Relaxed structures: C2H6Zn

In C2H6Zn at 2 GPa, every H atom was replaced by F, Cl or Br. Each began in the structure of C2H6Zn, and the atoms and the lattice relaxed at 2 GPa within its symmetry.

C2H6Zn (P21/c), at 2 GPa, relaxed in HSE06+D3 (VASP):
{"group": "P2_1/c", "cell": {"a": 3.723, "b": 6.634, "c": 7.048, "beta": 118.94}, "sites": [["C", "4e", 0.3136, 0.6858, 0.7336], ["H", "4e", 0.1719, 0.6651, 0.1939], ["H", "4e", 0.3407, 0.6351, 0.8871], ["H", "4e", 0.3776, 0.1978, 0.7464], ["Zn", "2a", 0, 0, 0]]}

C2H6Zn (P21/c), at 2 GPa, relaxed in rVV10 (our DFT code):
{"group": "P2_1/c", "cell": {"a": 3.692, "b": 6.683, "c": 6.976, "beta": 118.12}, "sites": [["C", "4e", 0.3118, 0.6784, 0.7434], ["H", "4e", 0.173, 0.6718, 0.2061], ["H", "4e", 0.3237, 0.6238, 0.8944], ["H", "4e", 0.3725, 0.1894, 0.7319], ["Zn", "2a", 0, 0, 0]]}

C2H6Zn (P21/c), at 2 GPa, relaxed in r2SCAN+D3(BJ) (our DFT code):
{"group": "P2_1/c", "cell": {"a": 3.654, "b": 6.502, "c": 6.996, "beta": 118.45}, "sites": [["C", "4e", 0.3093, 0.6904, 0.732], ["H", "4e", 0.162, 0.6582, 0.1933], ["H", "4e", 0.3381, 0.6377, 0.8865], ["H", "4e", 0.378, 0.2055, 0.7492], ["Zn", "2a", 0, 0, 0]]}

C2F6Zn (P21/c), at 2 GPa, relaxed in HSE06+D3 (VASP):
{"group": "P2_1/c", "cell": {"a": 4.626, "b": 6.889, "c": 8.133, "beta": 122.72}, "sites": [["C", "4e", 0.1432, 0.2027, 0.2033], ["F", "4e", 0.1016, 0.7438, 0.2539], ["F", "4e", 0.2146, 0.1234, 0.656], ["F", "4e", 0.4275, 0.1577, 0.3783], ["Zn", "2a", 0, 0, 0]]}

C2F6Zn (P21/c), at 2 GPa, relaxed in rVV10 (our DFT code):
{"group": "P2_1/c", "cell": {"a": 4.504, "b": 6.917, "c": 8.111, "beta": 122.52}, "sites": [["C", "4e", 0.1398, 0.2014, 0.2046], ["F", "4e", 0.1213, 0.7397, 0.2547], ["F", "4e", 0.2126, 0.1218, 0.6579], ["F", "4e", 0.4318, 0.1558, 0.3827], ["Zn", "2a", 0, 0, 0]]}

C2F6Zn (P21/c), at 2 GPa, relaxed in r2SCAN+D3(BJ) (our DFT code):
{"group": "P2_1/c", "cell": {"a": 4.46, "b": 6.845, "c": 8.001, "beta": 122.32}, "sites": [["C", "4e", 0.1389, 0.2023, 0.2048], ["F", "4e", 0.1182, 0.7419, 0.2526], ["F", "4e", 0.2113, 0.1218, 0.6578], ["F", "4e", 0.4298, 0.1576, 0.3823], ["Zn", "2a", 0, 0, 0]]}

C2Cl6Zn (P21/c), at 2 GPa, relaxed in HSE06+D3 (VASP):
{"group": "P2_1/c", "cell": {"a": 5.405, "b": 8.623, "c": 9.977, "beta": 120.46}, "sites": [["C", "4e", 0.2639, 0.6494, 0.6514], ["Cl", "4e", 0.0978, 0.6663, 0.1029], ["Cl", "4e", 0.3239, 0.5987, 0.8368], ["Cl", "4e", 0.402, 0.1624, 0.839], ["Zn", "2a", 0, 0, 0]]}

C2Cl6Zn (P21/c), at 2 GPa, relaxed in rVV10 (our DFT code):
{"group": "P2_1/c", "cell": {"a": 5.309, "b": 8.498, "c": 9.817, "beta": 119.65}, "sites": [["C", "4e", 0.2733, 0.1502, 0.1514], ["Cl", "4e", 0.1035, 0.1583, 0.6027], ["Cl", "4e", 0.3321, 0.0994, 0.3427], ["Cl", "4e", 0.381, 0.6634, 0.3395], ["Zn", "2a", 0, 0, 0]]}

C2Cl6Zn (P21/c), at 2 GPa, relaxed in r2SCAN+D3(BJ) (our DFT code):
{"group": "P2_1/c", "cell": {"a": 5.298, "b": 8.496, "c": 9.799, "beta": 119.39}, "sites": [["C", "4e", 0.2729, 0.1477, 0.1488], ["Cl", "4e", 0.1044, 0.1626, 0.6], ["Cl", "4e", 0.3304, 0.0973, 0.3383], ["Cl", "4e", 0.3847, 0.6605, 0.3429], ["Zn", "2a", 0, 0, 0]]}

C2Br6Zn (P21/c), at 2 GPa, relaxed in HSE06+D3 (VASP):
{"group": "P2_1/c", "cell": {"a": 5.772, "b": 9.029, "c": 10.648, "beta": 121.56}, "sites": [["Br", "4e", 0.0758, 0.1682, 0.5859], ["Br", "4e", 0.3153, 0.0914, 0.3335], ["Br", "4e", 0.3983, 0.6547, 0.3442], ["C", "4e", 0.2563, 0.1405, 0.1418], ["Zn", "2a", 0, 0, 0]]}

C2Br6Zn (P21/c), at 2 GPa, relaxed in rVV10 (our DFT code):
{"group": "P2_1/c", "cell": {"a": 5.683, "b": 8.909, "c": 10.462, "beta": 120.47}, "sites": [["Br", "4e", 0.0837, 0.1613, 0.5857], ["Br", "4e", 0.3256, 0.0908, 0.3396], ["Br", "4e", 0.3756, 0.6539, 0.3465], ["C", "4e", 0.269, 0.139, 0.141], ["Zn", "2a", 0, 0, 0]]}

C2Br6Zn (P21/c), at 2 GPa, relaxed in r2SCAN+D3(BJ) (our DFT code):
{"group": "P2_1/c", "cell": {"a": 5.675, "b": 8.851, "c": 10.51, "beta": 120.49}, "sites": [["Br", "4e", 0.0812, 0.1662, 0.5805], ["Br", "4e", 0.3232, 0.0907, 0.3347], ["Br", "4e", 0.3799, 0.6518, 0.3472], ["C", "4e", 0.2685, 0.1368, 0.1399], ["Zn", "2a", 0, 0, 0]]}
